Computed properties of Hf3Ni (I4/mmm)

Hf3Ni was built from Mn3Ni (I4/mmm) by replacing Mn by Hf.

How was it computed?
VASP relaxed the cell in PBEsol, with PBE PAW potentials (Ni, Hf_pv), a 500 eV cutoff, Gaussian smearing of 0.1 eV. A copy was also relaxed with the machine-learned potential PET-OMat-S.

Computing times, on virtual CPUs of a shared Intel Xeon server
Method | k-points | One run
PBEsol (VASP) | 9×9×9 | not given
TM (VASP) | 9×9×9 | not given
r2SCAN (Quantum ESPRESSO) | 9×9×9 | 25 min on 16 CPUs
PET-OMat-S | n/a | under 1 s on 1 CPU
PBEsol+DMFT (w2dynamics) | 8×8×8 | not given
One run is the wall time to compute the 8-atom cell from scratch, at fixed geometry with those k-points, plus any analysis of its bands, orbitals and charges, which differs between methods. DMFT's k-points and times are for primitive cells, which can have fewer atoms, and one run covers its bands and all the iterations of its loop.

A machine-learned potential finds that this structure, once disturbed, distorts and gains at least 202 meV per atom. The properties listed below are for a state with no moment on Ni. The density of states is a broadened average over interpolated bands, and can be 20% or more from the value at the Fermi level itself.

What does the calculation predict?
Property | PBEsol | PET-OMat-S
Formation energy (eV/atom) | 0.014 | 0.032
Volume per atom (Å³) | 18.25 | 19.10
Density of states at E_F (states/eV per atom) | 1.15 | n/a

It has no band gap in PBEsol, and the states at the Fermi level are mainly Hf d and Ni d. Dynamical mean-field theory (PBEsol+DMFT in w2dynamics; U = 8.5 eV and J = 0.93 eV on Ni d) describes the paramagnet at 600 K. Such results depend on U and J. The paramagnet is a Fermi liquid. It has a mass enhancement of 1.1 and no large unscreened d moment.

What is known of its stability?
At 0 K, PET-OMat-S finds it unstable against strain.

Where are the atoms?
The crystal is tetragonal (I4/mmm). Its primitive cell in extended XYZ format, in Å:
8
Lattice="0 -4.0807 0 -4.0807 0 0 2.0403 -2.0403 -8.7689" pbc="T T T"
Hf 0 -2.04 0
Hf -2.04 0 0
Hf -2.04 -4.081 -4.384
Hf 0 -2.04 -4.384
Hf -2.04 -2.04 -6.578
Hf 0 -4.081 -2.191
Ni -2.04 -2.04 -2.073
Ni 0 -4.081 -6.696